Relaxed structures: CdZnTe2

In CdZnTe2, one Cd atom in 7 was replaced by Ga or Sb. All runs used one cell of 28 atoms, in which the atoms and the lattice relaxed.

Ga substituting for Cd in CdZnTe2 (R3m), 1 in 7, relaxed in PBE:
{"group": "R3", "cell": {"a": 11.913, "c": 22.381}, "sites": [["Cd", "9b", 0.0481, 0.2394, 0.6327], ["Cd", "9b", 0.1458, 0.7193, 0.9668], ["Ga", "3a", 0, 0, 0.9649], ["Te", "3a", 0, 0, 0.0909], ["Te", "3a", 0, 0, 0.584], ["Te", "9b", 0.048, 0.2387, 0.7603], ["Te", "9b", 0.052, 0.2389, 0.25], ["Te", "9b", 0.1421, 0.7136, 0.0942], ["Te", "9b", 0.1486, 0.7124, 0.584], ["Zn", "3a", 0, 0, 0.4643], ["Zn", "9b", 0.0483, 0.2383, 0.1306], ["Zn", "9b", 0.1443, 0.7141, 0.4633]]}

Sb substituting for Cd in CdZnTe2 (R3m), 1 in 7, relaxed in PBE:
{"group": "R3", "cell": {"a": 11.935, "c": 22.759}, "sites": [["Cd", "9b", 0.0508, 0.8125, 0.7008], ["Cd", "9b", 0.1464, 0.4282, 0.0333], ["Sb", "3a", 0, 0, 0.0253], ["Te", "3a", 0, 0, 0.4174], ["Te", "3a", 0, 0, 0.8903], ["Te", "9b", 0.0464, 0.8077, 0.0881], ["Te", "9b", 0.0492, 0.8114, 0.5747], ["Te", "9b", 0.1412, 0.4236, 0.4146], ["Te", "9b", 0.1419, 0.4259, 0.908], ["Zn", "3a", 0, 0, 0.5367], ["Zn", "9b", 0.0486, 0.8096, 0.2079], ["Zn", "9b", 0.14, 0.4234, 0.5327]]}
